Computed properties of Ca2Si2AsP2Br3 (Cm)

Ca2Si2AsP2Br3 was derived from Ca2Si2As3Br3 (Cm; itself made from Bi2Se3 by substitution) by replacing 66.7% of the As by P in an ordered pattern.

Method
Structure relaxed by PBEsol in the program VASP. Relaxed separately: the machine-learned potential PET-OMat-S.

Computing times, on virtual CPUs of a shared server
Method | k-points | One run
PBEsol (VASP) | 6×4×6 | 3.6 min on 2 CPUs
TPSS (VASP) | 6×4×6 | 7.5 min on 2 CPUs
PBE0 (VASP) | 3×2×3 | 8.4 min on 2 CPUs
PET-OMat-S | n/a | under 1 s on 1 CPU
One run is the wall time to compute the 10-atom cell from scratch, at fixed geometry with those k-points, plus any analysis of its bands, orbitals and charges, which differs between methods.

A machine-learned potential finds that this structure, once disturbed, distorts and gains at least 9 meV per atom. The formation energy's elemental references include the Br2 molecule and orthorhombic P.

Properties
Method | Formation energy (eV/atom) | Volume per atom (Å³)
PBEsol | −0.706 | 25.68
PET-OMat-S | −0.710 | 27.34

It has no band gap in PBEsol.

Stability
At 0 K, PET-OMat-S finds it unstable, with imaginary vibration at the zone centre (down to 43i cm⁻¹).

Structure
The crystal is monoclinic (Cm). Its primitive cell in extended XYZ format, in Å:
10
Lattice="0 4.0289 0 -0.0555 0 7.0856 8.9856 -2.0145 1.0521" pbc="T T T"
Si 6.546 2.014 2.552
Si 2.249 0 4.875
Ca 1.498 2.014 1.362
Ca 7.32 0 6.9
P 8.457 2.014 1.518
P 3.094 0 2.715
As 5.251 0 1.968
Br 0.429 2.014 3.966
Br 6.416 2.014 4.981
Br 3.418 2.014 6.308